V2WRuN3 (Imm2)

V2WRuN3 was built from Nb2WRuN3 (Imm2; itself made from Nb4N3 by substitution) by replacing Nb by V.

How was it computed?
The geometry is from PBEsol (VASP, 520 eV cutoff) under symmetry constraints. Values from the machine-learned potential PET-OMat-S follow a separate relaxation.

Computing times, on virtual CPUs of a shared server
Method | k-points | One run
PBEsol (VASP) | 11×11×11 | 4.2 min on 2 CPUs
SCAN (VASP) | 11×11×11 | 4.4 min on 4 CPUs
PET-OMat-S | n/a | under 1 s on 1 CPU
One run is the wall time to compute the 7-atom cell from scratch, at fixed geometry with those k-points, plus any analysis of its bands, orbitals and charges, which differs between methods.

The density of states is a broadened average over interpolated bands, and can be 20% or more from the value at the Fermi level itself.

Where are the atoms?
The crystal is orthorhombic (Imm2). Its primitive cell in JSON:
{"lattice_angstrom": [[-1.9899, 2.0374, 4.3352], [1.9899, -2.0374, 4.3352], [1.9899, 2.0374, -4.3352]], "species": ["N", "N", "N", "V", "V", "Ru", "W"], "fractional": [[0.7326, 0.2326, 0.5], [0.2159, 0.7159, 0.5], [0.0166, 0.0166, 0.0], [0.7805, 0.7805, 0.0], [0.9864, 0.4864, 0.5], [0.4915, 0.9915, 0.5], [0.2764, 0.2764, 0.0]]}

What does the calculation predict?
Formation energy (eV/atom): PBEsol gives −0.606, PET-OMat-S gives −0.477
Volume per atom (Å³): PBEsol gives 10.04, PET-OMat-S gives 10.30
Bulk modulus (GPa): PET-OMat-S gives 287
Density of states at E_F (states/eV per atom): PBEsol gives 0.60

It has no band gap in PBEsol, and the states at the Fermi level are mainly V d and Ru d.

What is known of its stability?
At 0 K, PET-OMat-S finds no imaginary vibration in a supercell of 56 atoms.